Relaxed structures: TiRh3

Films of TiRh3 with (111) faces were cut to different thicknesses. Each has the bulk's composition, and bare surfaces. The in-plane lattice was held at the bulk's, and all atoms relaxed.

The (111) surface of TiRh3 (Pm-3m), 6.6 Å film, relaxed in r2SCAN:
12
Lattice="5.403 0 0 -2.7015 4.6791 0 0 0 17.3874" pbc="T T F"
Rh 0 1.58 6.541
Rh -1.334 3.889 6.541
Rh 1.334 3.889 6.541
Ti 2.701 1.56 6.624
Rh 1.351 0.78 8.694
Rh 4.052 0.78 8.694
Ti 0 3.119 8.694
Rh 2.701 3.119 8.694
Ti 0 0 10.763
Rh -1.334 2.35 10.847
Rh 1.334 2.35 10.847
Rh 0 4.659 10.847

The (111) surface of TiRh3 (Pm-3m), 6.6 Å film, relaxed in PBEsol:
12
Lattice="5.3735 0 0 -2.6867 4.6536 0 0 0 17.3874" pbc="T T F"
Rh 0 1.571 6.554
Ti 2.687 1.551 6.618
Rh -1.326 3.868 6.554
Rh 1.326 3.868 6.554
Rh 1.343 0.776 8.694
Rh 4.03 0.776 8.694
Ti 0 3.102 8.694
Rh 2.687 3.102 8.694
Ti 0 0 10.769
Rh -1.326 2.337 10.834
Rh 1.326 2.337 10.834
Rh 0 4.634 10.834

The (111) surface of TiRh3 (Pm-3m), 6.6 Å film, relaxed in r2SCAN+SOC:
12
Lattice="5.4046 0 0 -2.7023 4.6805 0 0 0 17.3874" pbc="T T F"
Rh 0 1.58 6.54
Rh -1.334 3.891 6.54
Rh 1.334 3.891 6.54
Ti 2.702 1.56 6.624
Rh 1.351 0.78 8.694
Rh 4.053 0.78 8.694
Ti 0 3.12 8.694
Rh 2.702 3.12 8.694
Ti 0 0 10.764
Rh -1.334 2.35 10.848
Rh 1.334 2.35 10.848
Rh 0 4.661 10.848

The (111) surface of TiRh3 (Pm-3m), 8.8 Å film, relaxed in r2SCAN:
16
Lattice="5.403 0 0 -2.7015 4.6791 0 0 0 19.5811" pbc="T T F"
Rh 0 1.573 6.52
Rh -1.339 3.893 6.52
Rh 1.339 3.893 6.52
Ti 2.701 1.56 6.681
Ti 0 3.119 8.569
Rh 1.353 0.781 8.703
Rh 4.05 0.781 8.703
Rh 2.701 3.117 8.703
Rh 2.701 0.003 10.878
Rh 1.353 2.338 10.878
Rh 4.05 2.338 10.878
Ti 0 0 11.012
Ti 2.701 1.56 12.9
Rh 0 1.547 13.061
Rh -1.362 3.906 13.061
Rh 1.362 3.906 13.061

The (111) surface of TiRh3 (Pm-3m), 8.8 Å film, relaxed in PBEsol:
16
Lattice="5.3735 0 0 -2.6867 4.6536 0 0 0 19.5811" pbc="T T F"
Rh 0 1.565 6.542
Rh -1.332 3.871 6.542
Rh 1.332 3.871 6.542
Ti 2.687 1.551 6.674
Ti 0 3.102 8.592
Rh 1.348 0.778 8.706
Rh 4.025 0.778 8.706
Rh 2.687 3.097 8.706
Rh 2.687 0.005 10.875
Rh 1.348 2.324 10.875
Rh 4.025 2.324 10.875
Ti 0 0 10.989
Ti 2.687 1.551 12.908
Rh 0 1.538 13.039
Rh -1.355 3.885 13.039
Rh 1.355 3.885 13.039

The (111) surface of TiRh3 (Pm-3m), 8.8 Å film, relaxed in r2SCAN+SOC:
16
Lattice="5.4046 0 0 -2.7023 4.6805 0 0 0 19.5811" pbc="T T F"
Rh 0 1.573 6.519
Rh -1.34 3.894 6.519
Rh 1.34 3.894 6.519
Ti 2.702 1.56 6.68
Ti 0 3.12 8.569
Rh 1.353 0.781 8.703
Rh 4.052 0.781 8.703
Rh 2.702 3.118 8.703
Rh 2.702 0.002 10.878
Rh 1.353 2.339 10.878
Rh 4.052 2.339 10.878
Ti 0 0 11.013
Ti 2.702 1.56 12.901
Rh 0 1.547 13.062
Rh -1.362 3.907 13.062
Rh 1.362 3.907 13.062

The (111) surface of TiRh3 (Pm-3m), 11.0 Å film, relaxed in r2SCAN:
20
Lattice="5.403 0 0 -2.7015 4.6791 0 0 0 21.7748" pbc="T T F"
Rh 0 1.579 6.52
Rh -1.334 3.89 6.52
Rh 1.334 3.89 6.52
Ti 2.701 1.56 6.649
Rh 1.358 0.784 8.678
Rh 4.045 0.784 8.678
Ti 0 3.119 8.654
Rh 2.701 3.112 8.678
Ti 0 0 10.887
Rh 2.701 0 10.887
Rh -1.351 2.34 10.887
Rh 1.351 2.34 10.887
Rh 0 1.568 13.097
Ti 2.701 1.56 13.12
Rh -1.344 3.895 13.097
Rh 1.344 3.895 13.097
Ti 0 3.119 15.126
Rh 1.368 0.79 15.254
Rh 4.035 0.79 15.254
Rh 2.701 3.1 15.254

The (111) surface of TiRh3 (Pm-3m), 11.0 Å film, relaxed in PBEsol:
20
Lattice="5.3735 0 0 -2.6867 4.6536 0 0 0 21.7748" pbc="T T F"
Rh 0 1.57 6.546
Rh -1.327 3.869 6.546
Rh 1.327 3.869 6.546
Ti 2.687 1.551 6.654
Rh 1.351 0.78 8.69
Rh 4.022 0.78 8.69
Ti 0 3.102 8.669
Rh 2.687 3.093 8.69
Ti 0 0 10.887
Rh 2.687 0 10.887
Rh -1.343 2.327 10.887
Rh 1.343 2.327 10.887
Rh 0 1.56 13.085
Ti 2.687 1.551 13.105
Rh -1.336 3.873 13.085
Rh 1.336 3.873 13.085
Ti 0 3.102 15.121
Rh 1.359 0.785 15.229
Rh 4.014 0.785 15.229
Rh 2.687 3.084 15.229

The (111) surface of TiRh3 (Pm-3m), 11.0 Å film, relaxed in r2SCAN+SOC:
20
Lattice="5.4046 0 0 -2.7023 4.6805 0 0 0 21.7748" pbc="T T F"
Rh 0 1.58 6.518
Rh -1.334 3.891 6.518
Rh 1.334 3.891 6.518
Ti 2.702 1.56 6.648
Rh 1.357 0.784 8.678
Rh 4.047 0.784 8.678
Ti 0 3.12 8.654
Rh 2.702 3.113 8.678
Ti 0 0 10.887
Rh 2.702 0 10.887
Rh -1.351 2.34 10.887
Rh 1.351 2.34 10.887
Rh 0 1.567 13.097
Ti 2.702 1.56 13.121
Rh -1.345 3.897 13.097
Rh 1.345 3.897 13.097
Ti 0 3.12 15.127
Rh 1.368 0.79 15.256
Rh 4.037 0.79 15.256
Rh 2.702 3.101 15.256

The (111) surface of TiRh3 (Pm-3m), 13.2 Å film, relaxed in r2SCAN:
24
Lattice="5.403 0 0 -2.7015 4.6791 0 0 0 23.9685" pbc="T T F"
Rh 0 1.58 6.509
Rh -1.333 3.889 6.509
Rh 1.333 3.889 6.509
Ti 2.701 1.56 6.649
Ti 0 3.119 8.628
Rh 1.354 0.782 8.672
Rh 4.048 0.782 8.672
Rh 2.701 3.115 8.672
Ti 0 0 10.949
Rh -1.349 2.341 10.871
Rh 1.349 2.341 10.871
Rh 0 4.677 10.871
Ti 2.701 1.56 13.02
Rh 0 1.562 13.097
Rh -1.349 3.898 13.097
Rh 1.349 3.898 13.097
Rh 1.347 0.778 15.296
Rh 4.056 0.778 15.296
Ti 0 3.119 15.341
Rh 2.701 3.124 15.296
Ti 0 0 17.319
Rh -1.333 2.35 17.459
Rh 1.333 2.35 17.459
Rh 0 4.659 17.459

The (111) surface of TiRh3 (Pm-3m), 13.2 Å film, relaxed in PBEsol:
24
Lattice="5.3735 0 0 -2.6867 4.6536 0 0 0 23.9685" pbc="T T F"
Rh 0 1.57 6.542
Rh -1.327 3.868 6.542
Rh 1.327 3.868 6.542
Ti 2.687 1.551 6.659
Rh 1.348 0.778 8.691
Rh 4.025 0.778 8.691
Ti 0 3.102 8.65
Rh 2.687 3.097 8.691
Ti 0 0 10.946
Rh -1.341 2.328 10.879
Rh 1.341 2.328 10.879
Rh 0 4.651 10.879
Ti 2.687 1.551 13.022
Rh 0 1.554 13.09
Rh -1.341 3.877 13.09
Rh 1.341 3.877 13.09
Rh 1.338 0.773 15.278
Rh 4.035 0.773 15.278
Ti 0 3.102 15.318
Rh 2.687 3.108 15.278
Ti 0 0 17.31
Rh -1.327 2.336 17.426
Rh 1.327 2.336 17.426
Rh 0 4.634 17.426

The (111) surface of TiRh3 (Pm-3m), 13.2 Å film, relaxed in r2SCAN+SOC:
24
Lattice="5.4046 0 0 -2.7023 4.6805 0 0 0 23.9685" pbc="T T F"
Rh 0 1.58 6.507
Rh -1.334 3.891 6.507
Rh 1.334 3.891 6.507
Ti 2.702 1.56 6.649
Ti 0 3.12 8.626
Rh 1.355 0.782 8.672
Rh 4.05 0.782 8.672
Rh 2.702 3.116 8.672
Ti 0 0 10.949
Rh -1.349 2.342 10.871
Rh 1.349 2.342 10.871
Rh 0 4.678 10.871
Ti 2.702 1.56 13.019
Rh 0 1.563 13.098
Rh -1.349 3.899 13.098
Rh 1.349 3.899 13.098
Rh 1.348 0.778 15.297
Rh 4.057 0.778 15.297
Ti 0 3.12 15.343
Rh 2.702 3.124 15.297
Ti 0 0 17.32
Rh -1.334 2.35 17.461
Rh 1.334 2.35 17.461
Rh 0 4.661 17.461
